Crystal record: CsBrCl2 (R-3m)

This crystal was built from RbBrCl2 (R-3m) by replacing Rb by Cs.

Method
We optimised the atoms and lattice with plane-wave HSE06 in VASP, keeping the symmetry. We then ran RPA@r2SCAN (VASP) on the result. For comparison we relaxed it with r2SCAN (VASP) and the machine-learned potential SevenNet-l3i5.

Computing times, on virtual CPUs of a shared AMD EPYC server
Method | k-points | One run
HSE06 (VASP) | 3×3×3 | not given
r2SCAN (VASP) | 7×7×7 | not given
mTASK (VASP) | 7×7×7 | not given
MS2 (GPAW) | 7×7×7 | 2.5 min on 2 CPUs
DD-RSH-CAM (VASP) | 4×4×4 | not given
RPA@r2SCAN (VASP) | n/a | not given
HSE06+BSE (VASP) | 8×8×8 | not given
SevenNet-l3i5 | n/a | under 1 s on 1 CPU
One run is the wall time to compute the 4-atom cell from scratch, at fixed geometry with those k-points, plus any analysis of its bands, orbitals and charges, which differs between methods. One run of DD-RSH-CAM (VASP) leaves out the run for its permittivity. Semilocal runs correct the energies, forces and stresses of HSE06 (VASP) for a coarse k-mesh, and a single run's time leaves them out. The time of a method with +BSE in its name includes its semilocal bands and screening, but not the run whose gap it borrows. The RPA's time for a cell covers about twenty starts of its program, on the primitive cell and several k-meshes, which count as one run.

The formation energy's elemental references include the Br2 molecule. The RPA's numerical error is about 5 meV per atom in a crystal with a clear gap and 15 in one without, or at times three times that, so it doesn't resolve smaller differences. The HSE06 k-mesh is coarse, which can put its gap about 0.05 eV off.

Structure
The crystal is trigonal (R-3m). Its primitive cell in POSCAR format:
CsBrCl2
1.0
3.1947 -1.8445 3.9872
0 3.6889 3.9872
-3.1947 -1.8445 3.9872
Cl Br Cs
2 1 1
Direct
0.3007 0.3007 0.3007
0.6993 0.6993 0.6993
0.5 0.5 0.5
0 0 0

Stability
At 0 K, SevenNet-l3i5 finds no imaginary vibration in a supercell of 32 atoms.

Properties
Property | Method and value
Band gap (eV) | HSE06 gives 3.89, r2SCAN gives 2.72
Formation energy (eV/atom) | HSE06 gives −1.138, r2SCAN gives −1.307, RPA@r2SCAN gives −1.283, SevenNet-l3i5 gives −1.155
Volume per atom (Å³) | HSE06 gives 35.24, r2SCAN gives 33.46, SevenNet-l3i5 gives 36.66
Bulk modulus (GPa) | SevenNet-l3i5 gives 9
Harmonic-mean electron mass (m_e) | r2SCAN gives 1.073

In HSE06 the gap is indirect. The hybrid DD-RSH-CAM in the program VASP disagrees on the band gap, giving 5.54 eV. Excitons were added by the Bethe-Salpeter equation (HSE06+BSE, in VASP), on r2SCAN bands moved rigidly to the gap of HSE06. In tests, such excitons' binding energies lay 10 to 90% above those of published calculations. The ions are held still. In a polar crystal their screening weakens the real binding, at times severalfold if it is well under 1 eV. HSE06's gap is often 1 to 3 eV too narrow in a wide-gap crystal, and about 1 eV in a thin film, which puts the excitons too low by as much, and an index up to 15% too high. In HSE06+BSE, the lowest direct exciton's binding energy is 2.73 eV and the lowest bright exciton's energy is 3.25 eV. The binding energy counts from the smallest direct gap, and that exciton is dark or weak.